SrLaAuGa (F-43m)

This crystal was derived from CaLaCuGa (F-43m) by replacing Cu by Au, then replacing Ca by Sr.

How was it computed?
r2SCAN: meta-GGA DFT (our DFT code), gave the structure
HSE06: hybrid DFT (our DFT code), relaxed for itself
PBEsol: plane-wave DFT (our DFT code), relaxed for itself
PET-OMat-S: machine-learned potential, relaxed for itself

Computing times, on virtual CPUs of a shared AMD EPYC server
Method | k-points | One run
r2SCAN (our DFT code) | 8×8×8 | 29 s on 1 CPU
r2SCAN (GPAW) | 8×8×8 | not given
PBEsol (our DFT code) | 8×8×8 | 20 s on 1 CPU
MS-PBEl (VASP) | 8×8×8 | not given
SCAN (GPAW) | 8×8×8 | not given
HSE06 (our DFT code) | 7×7×7 | 44 s on 4 CPUs
PET-OMat-S | n/a | under 1 s on 1 CPU
One run is the wall time to compute the 4-atom cell from scratch, at fixed geometry with those k-points, plus any analysis of its bands, orbitals and charges, which differs between methods.

HSE06 tends to make a metal's bands too wide and its moments too large, so a GGA is often nearer to measurement. The density of states is a broadened average over interpolated bands, and can be 20% or more from the value at the Fermi level itself.

Where are the atoms?
data_SrLaAuGa
_symmetry_space_group_name_H-M 'F-43m'
_symmetry_Int_Tables_number 216
_cell_length_a 7.604
_cell_length_b 7.604
_cell_length_c 7.604
_cell_angle_alpha 90
_cell_angle_beta 90
_cell_angle_gamma 90
loop_
_atom_site_label
_atom_site_fract_x
_atom_site_fract_y
_atom_site_fract_z
Sr1 0 0 0
Au1 0.25 0.25 0.25
Ga1 0.25 0.25 0.75
La1 0 0 0.5

What is known of its stability?
At 0 K, r2SCAN finds no imaginary vibration at the zone centre.

What does the calculation predict?
Property | Method and value
Formation energy (eV/atom) | r2SCAN gives −0.648, HSE06 gives −0.585, PBEsol gives −0.565, PET-OMat-S gives −0.608
Volume per atom (Å³) | r2SCAN gives 27.48, HSE06 gives 27.86, PBEsol gives 26.35, PET-OMat-S gives 27.90
Bulk modulus (GPa) | HSE06 gives 49, PBEsol gives 54, PET-OMat-S gives 48
Density of states at E_F (states/eV per atom) | r2SCAN gives 0.69, HSE06 gives 0.66, PBEsol gives 0.71
Shear modulus (GPa) | HSE06 gives 22, PBEsol gives 23, PET-OMat-S gives 19
Debye temperature from elasticity (K) | HSE06 gives 188, PBEsol gives 191, PET-OMat-S gives 175

It has no band gap in r2SCAN. It has none in HSE06 either.